HfZrNbVN4 (P1)

This crystal was modelled from Hf2NbVN4 (Cm; itself made from NbN by substitution) by replacing 50% of the Hf by Zr in an ordered pattern.

Method
Our DFT code relaxed the cell in r2SCAN, with our DFT code's soft PAW datasets, plane waves to 500 eV, Gaussian smearing of 0.1 eV. A copy was also relaxed with PBEsol (our DFT code), the machine-learned potential MACE-MPA-0 and SOGGA (VASP).

Computing times, on virtual CPUs of a shared AMD EPYC server
Method | k-points | One run
r2SCAN (our DFT code) | 7×6×6 | 3 min on 2 CPUs
r2SCAN (VASP) | 7×6×6 | not given
PBEsol (our DFT code) | 7×6×6 | 1.8 min on 2 CPUs
SOGGA (VASP) | 7×6×6 | not given
r2SCAN+rVV10 (our DFT code) | 7×6×6 | 3.3 min on 2 CPUs
HSE06 (our DFT code) | 7×6×6 | 2.1 min on 16 CPUs
MACE-MPA-0 | n/a | under 1 s on 1 CPU
One run is the wall time to compute the 16-atom cell from scratch, at fixed geometry with those k-points, plus any analysis of its bands, orbitals and charges, which differs between methods.

SOGGA is a GGA for solids, which keeps the gradient expansion to second order. The density of states is a broadened average over interpolated bands, and can be 20% or more from the value at the Fermi level itself.

Structure
Triclinic, P1 (No. 1), with a = 5.396 Å, b = 6.268 Å, c = 6.359 Å, α = 119.5°, β = 90.7°, γ = 106.9°
N (0.001, 0.001, 0.999), (0.006, 0.499, 0.997), (0.998, 0.500, 0.502), (0.998, 0.000, 0.502), (0.492, 0.487, 0.740), (0.486, 0.997, 0.740), (0.492, 0.508, 0.258), (0.498, 0.997, 0.256)
V (0.307, 0.766, 0.887), (0.303, 0.276, 0.892)
Nb (0.709, 0.237, 0.111), (0.715, 0.730, 0.110)
Zr (0.756, 0.761, 0.644), (0.240, 0.240, 0.359)
Hf (0.763, 0.260, 0.639), (0.235, 0.741, 0.365)

Properties
Method | Formation energy (eV/atom) | Volume per atom (Å³) | Density of states within 0.4 eV of E_F (states/eV per atom)
r2SCAN | −1.544 | 11.00 | 0.25
PBEsol | −1.523 | 10.72 | 0.31
MACE-MPA-0 | −1.376 | 11.11 | n/a
SOGGA | −1.583 | 10.62 | 0.31

It has no band gap in r2SCAN.